Relaxed structures: Sc2NiAl

Films of Sc2NiAl with (110) faces were cut to different thicknesses. Each has the bulk's composition, and bare surfaces. The in-plane lattice was held at the bulk's, and all atoms relaxed.

Sc2NiAl (P4/mmm), relaxed in PBEsol:
{"group": "P4/mmm", "cell": {"a": 3.207, "c": 6.644}, "sites": [["Al", "1d", 0.5, 0.5, 0.5], ["Ni", "1c", 0.5, 0.5, 0], ["Sc", "2g", 0, 0, 0.2247]]}

The (110) surface of Sc2NiAl (P4/mmm), 4.5 Å film, relaxed in r2SCAN:
8
Lattice="6.6534 0 0 0 4.5835 0 0 0 15.2666" pbc="T T F"
Sc 1.505 2.292 6.42
Sc 5.148 2.292 6.42
Al 3.327 0 6.638
Ni 0 0 6.886
Ni 0 2.292 8.38
Al 3.327 2.292 8.629
Sc 1.505 0 8.847
Sc 5.148 0 8.847

The (110) surface of Sc2NiAl (P4/mmm), 4.5 Å film, relaxed in PBEsol:
8
Lattice="6.6447 0 0 0 4.535 0 0 0 15.2666" pbc="T T F"
Sc 1.494 2.267 6.429
Sc 5.15 2.267 6.429
Al 3.322 0 6.663
Ni 0 0 6.891
Ni 0 2.267 8.375
Al 3.322 2.267 8.604
Sc 1.494 0 8.838
Sc 5.15 0 8.838

The (110) surface of Sc2NiAl (P4/mmm), 6.8 Å film, relaxed in r2SCAN:
12
Lattice="6.6534 0 0 0 4.5835 0 0 0 17.5332" pbc="T T F"
Al 3.327 0 6.424
Sc 1.529 2.292 6.437
Sc 5.124 2.292 6.437
Ni 0 0 6.747
Sc 1.51 0 8.767
Sc 5.143 0 8.767
Ni 0 2.292 8.767
Al 3.327 2.292 8.767
Ni 0 0 10.786
Al 3.327 0 11.109
Sc 1.529 2.292 11.096
Sc 5.124 2.292 11.096

The (110) surface of Sc2NiAl (P4/mmm), 6.8 Å film, relaxed in PBEsol:
12
Lattice="6.6447 0 0 0 4.535 0 0 0 17.5332" pbc="T T F"
Al 3.322 0 6.467
Sc 1.518 2.267 6.46
Sc 5.127 2.267 6.46
Ni 0 0 6.766
Sc 1.502 0 8.767
Sc 5.143 0 8.767
Ni 0 2.267 8.767
Al 3.322 2.267 8.767
Ni 0 0 10.768
Al 3.322 0 11.066
Sc 1.518 2.267 11.073
Sc 5.127 2.267 11.073

The (110) surface of Sc2NiAl (P4/mmm), 9.1 Å film, relaxed in r2SCAN:
16
Lattice="6.6534 0 0 0 4.5835 0 0 0 19.7997" pbc="T T F"
Sc 1.52 2.292 6.414
Sc 5.133 2.292 6.414
Al 3.327 0 6.482
Ni 0 0 6.765
Ni 0 2.292 8.579
Al 3.327 2.292 8.707
Sc 1.499 0 8.785
Sc 5.155 0 8.785
Sc 1.499 2.292 11.015
Sc 5.155 2.292 11.015
Al 3.327 0 11.093
Ni 0 0 11.221
Ni 0 2.292 13.035
Al 3.327 2.292 13.318
Sc 1.52 0 13.385
Sc 5.133 0 13.385

The (110) surface of Sc2NiAl (P4/mmm), 9.1 Å film, relaxed in PBEsol:
16
Lattice="6.6447 0 0 0 4.535 0 0 0 19.7997" pbc="T T F"
Sc 1.51 2.267 6.445
Sc 5.135 2.267 6.445
Al 3.322 0 6.539
Ni 0 0 6.793
Ni 0 2.267 8.572
Al 3.322 2.267 8.716
Sc 1.488 0 8.8
Sc 5.157 0 8.8
Sc 1.488 2.267 11
Sc 5.157 2.267 11
Al 3.322 0 11.084
Ni 0 0 11.228
Ni 0 2.267 13.007
Al 3.322 2.267 13.261
Sc 1.51 0 13.355
Sc 5.135 0 13.355

The (110) surface of Sc2NiAl (P4/mmm), 11.3 Å film, relaxed in r2SCAN:
20
Lattice="6.6534 0 0 0 4.5835 0 0 0 22.0663" pbc="T T F"
Al 3.327 0 6.439
Sc 1.525 2.292 6.409
Sc 5.129 2.292 6.409
Ni 0 0 6.742
Ni 0 2.292 8.618
Al 3.327 2.292 8.724
Sc 1.501 0 8.764
Sc 5.152 0 8.764
Ni 0 0 11.033
Al 3.327 0 11.033
Sc 1.505 2.292 11.033
Sc 5.148 2.292 11.033
Sc 1.501 0 13.302
Sc 5.152 0 13.302
Al 3.327 2.292 13.343
Ni 0 2.292 13.449
Ni 0 0 15.324
Al 3.327 0 15.627
Sc 1.525 2.292 15.657
Sc 5.129 2.292 15.657

The (110) surface of Sc2NiAl (P4/mmm), 11.3 Å film, relaxed in PBEsol:
20
Lattice="6.6447 0 0 0 4.535 0 0 0 22.0663" pbc="T T F"
Al 3.322 0 6.506
Sc 1.513 2.267 6.453
Sc 5.132 2.267 6.453
Ni 0 0 6.785
Ni 0 2.267 8.635
Al 3.322 2.267 8.74
Sc 1.493 0 8.791
Sc 5.152 0 8.791
Ni 0 0 11.033
Al 3.322 0 11.033
Sc 1.498 2.267 11.033
Sc 5.147 2.267 11.033
Sc 1.493 0 13.276
Sc 5.152 0 13.276
Al 3.322 2.267 13.326
Ni 0 2.267 13.432
Ni 0 0 15.282
Al 3.322 0 15.56
Sc 1.513 2.267 15.614
Sc 5.132 2.267 15.614
